Relaxed structures: Fe5NiB6

In Fe5NiB6, one B atom in 18 (site 1 of 4) was replaced by P or Se. All runs used one cell of 36 atoms, in which the atoms and the lattice relaxed.

Fe5NiB6 (Amm2), spin-polarized, relaxed in r2SCAN (doubtful):
{"group": "Amm2", "cell": {"a": 8.81, "b": 2.904, "c": 7.513}, "sites": [["B", "2a", 0, 0, 0.4297], ["B", "2b", 0.5, 0, 0.5642], ["B", "4c", 0.1674, 0, 0.5699], ["B", "4c", 0.3307, 0, 0.4326], ["Fe", "2b", 0.5, 0, 0.8543], ["Fe", "4c", 0.1668, 0, 0.8562], ["Fe", "4c", 0.3387, 0, 0.146], ["Ni", "2a", 0, 0, 0.1426]]}

P substituting for B (site 1 of 4) in Fe5NiB6 (Amm2), 1 in 18, spin-polarized, relaxed in PBEsol:
36
Lattice="-0.0001 -4.1679 -3.6406 0.0001 -4.1679 3.6406 -9.2927 0 -0.0001" pbc="T T T"
Fe -3.088 -4.168 -2.704
Ni -9.28 -4.168 -2.606
Fe -6.214 -4.168 -2.626
Fe -7.79 -5.559 -1.006
Fe -4.712 -5.59 -1.016
Fe -1.437 -5.582 -1.01
Fe -7.79 -2.777 -1.006
Fe -1.437 -2.754 -1.01
Fe -4.712 -2.746 -1.016
B -3.096 -6.949 -0.57
P -3.097 -4.168 -0.603
B -3.096 -1.387 -0.57
B -9.271 -6.96 -0.515
B -6.22 -6.962 -0.537
B -9.264 -4.168 -0.52
B -6.228 -4.168 -0.536
B -9.271 -1.375 -0.515
B -6.22 -1.374 -0.537
B -7.715 -6.956 0.538
B -4.672 -6.95 0.526
B -1.556 -6.948 0.523
B -7.717 -4.168 0.536
B -7.715 -1.38 0.538
B -4.672 -1.386 0.526
B -1.556 -1.388 0.523
B -4.756 -4.168 0.584
B -1.471 -4.168 0.594
Ni -9.261 -5.566 1.04
Fe -6.235 -5.565 1.021
Fe -3.083 -5.611 1.011
Ni -9.261 -2.77 1.04
Fe -6.235 -2.77 1.021
Fe -3.083 -2.724 1.011
Fe -7.791 -4.168 2.633
Fe -4.663 -4.168 2.614
Fe -1.479 -4.168 2.623

P substituting for B (site 1 of 4) in Fe5NiB6 (Amm2), 1 in 18, spin-polarized, relaxed in r2SCAN (doubtful):
36
Lattice="-0.0041 -4.3834 -3.7634 0.0041 -4.3834 3.7634 -8.9301 0 -0.0104" pbc="T T T"
Ni -8.909 -4.383 -2.703
Fe -5.929 -4.383 -2.669
Fe -3.029 -4.383 -2.742
Fe -7.432 -5.851 -1.09
Fe -4.578 -5.889 -1.108
Fe -1.397 -5.892 -1.093
Fe -7.432 -2.916 -1.09
Fe -4.578 -2.878 -1.108
Fe -1.397 -2.874 -1.093
P -2.952 -4.383 -0.616
B -8.912 -7.322 -0.524
B -5.986 -7.314 -0.487
B -2.953 -7.317 -0.528
B -8.908 -4.383 -0.543
B -6.002 -4.383 -0.504
B -5.986 -1.452 -0.487
B -8.912 -1.445 -0.524
B -2.953 -1.45 -0.528
B -7.438 -7.311 0.519
B -4.463 -7.31 0.479
B -1.487 -7.306 0.519
B -7.448 -4.383 0.498
B -4.547 -4.383 0.538
B -7.438 -1.456 0.519
B -4.463 -1.457 0.479
B -1.487 -1.461 0.519
B -1.398 -4.383 0.599
Fe -3.04 -5.857 1.097
Ni -8.883 -5.844 1.068
Fe -5.946 -5.843 1.094
Ni -8.883 -2.923 1.068
Fe -5.946 -2.924 1.094
Fe -3.04 -2.91 1.097
Fe -7.417 -4.383 2.679
Fe -4.515 -4.383 2.671
Fe -1.448 -4.383 2.68

Se substituting for B (site 1 of 4) in Fe5NiB6 (Amm2), 1 in 18, spin-polarized, relaxed in PBEsol:
36
Lattice="0.0013 -4.2076 -3.6466 -0.0013 -4.2076 3.6466 -9.3491 0 0.0035" pbc="T T T"
Fe -3.103 -4.208 -2.765
Ni -9.338 -4.208 -2.604
Fe -6.25 -4.208 -2.627
Fe -4.78 -5.697 -1.007
Fe -1.397 -5.67 -1.006
Fe -7.839 -5.61 -1.002
Fe -7.839 -2.806 -1.002
Fe -4.78 -2.718 -1.007
Fe -1.397 -2.745 -1.006
B -3.113 -7.027 -0.594
Se -3.127 -4.208 -0.612
B -3.113 -1.388 -0.594
B -9.312 -7.036 -0.506
B -6.274 -7.04 -0.529
B -9.306 -4.208 -0.523
B -6.282 -4.208 -0.539
B -9.312 -1.379 -0.506
B -6.274 -1.375 -0.529
B -7.764 -7.034 0.544
B -4.723 -7.025 0.533
B -1.548 -7.023 0.522
B -7.765 -4.208 0.539
B -7.764 -1.381 0.544
B -4.723 -1.39 0.533
B -1.548 -1.393 0.522
B -4.902 -4.208 0.612
B -1.376 -4.208 0.625
Fe -3.092 -5.731 1.018
Fe -6.303 -5.631 1.03
Fe -6.303 -2.784 1.03
Fe -3.092 -2.684 1.018
Ni -9.289 -5.628 1.051
Ni -9.289 -2.788 1.051
Fe -7.842 -4.208 2.646
Fe -4.696 -4.208 2.6
Fe -1.476 -4.208 2.612
